Crystal record: Bi4Zr3O12 (I4/mmm)

This crystal was built from Bi4Ti3O12 (I4/mmm) by replacing Ti by Zr.

How was it computed?
VASP relaxed the cell in r2SCAN+D3(BJ), with PBE PAW potentials (O, Zr_sv, Bi_d), a 520 eV cutoff, Gaussian smearing of 0.02 eV. That geometry also served for the hybrid HSE06+D3(BJ) (VASP).

Computing times, on virtual CPUs of a shared AMD EPYC server
Method | k-points | One run
r2SCAN+D3(BJ) (VASP) | 5×5×5 | 3.6 min on 6 CPUs
HSE06+D3(BJ) (VASP) | 3×3×3 | 20 min on 16 CPUs
One run is the wall time to compute the 19-atom cell from scratch, at fixed geometry with those k-points, plus any analysis of its bands, orbitals and charges, which differs between methods.

A machine-learned potential finds that this structure, once disturbed, distorts and gains at least 113 meV per atom. Spin-orbit coupling is left out of the properties listed below, though the crystal holds Bi.

Where are the atoms?
{"space_group": "I4/mmm (No. 139)", "abc_angstrom": [3.988, 3.988, 33.732], "angles": [90, 90, 90], "sites": [["O", "4c", 0, 0.5, 0], ["O", "4d", 0, 0.5, 0.25], ["O", "4e", 0, 0, 0.0619], ["O", "4e", 0, 0, 0.1878], ["O", "8g", 0, 0.5, 0.1139], ["Zr", "2a", 0, 0, 0], ["Zr", "4e", 0, 0, 0.1299], ["Bi", "4e", 0, 0, 0.2846], ["Bi", "4e", 0, 0, 0.4321]]}

What does the calculation predict?
Band gap (eV): r2SCAN+D3(BJ) gives 1.37, HSE06+D3(BJ) gives 2.20
Formation energy (eV/atom): r2SCAN+D3(BJ) gives −2.340
Volume per atom (Å³): r2SCAN+D3(BJ) gives 14.11
Harmonic-mean electron mass (m_e): r2SCAN+D3(BJ) gives 0.374

In r2SCAN+D3(BJ) the gap is indirect; the valence edge is mainly O p; the conduction edge is mainly Bi p.

What is known of its stability?
At 0 K, the machine-learned potential MACE-MPA-0+D3(BJ) finds it unstable, with imaginary vibration at the zone centre (down to 198i cm⁻¹).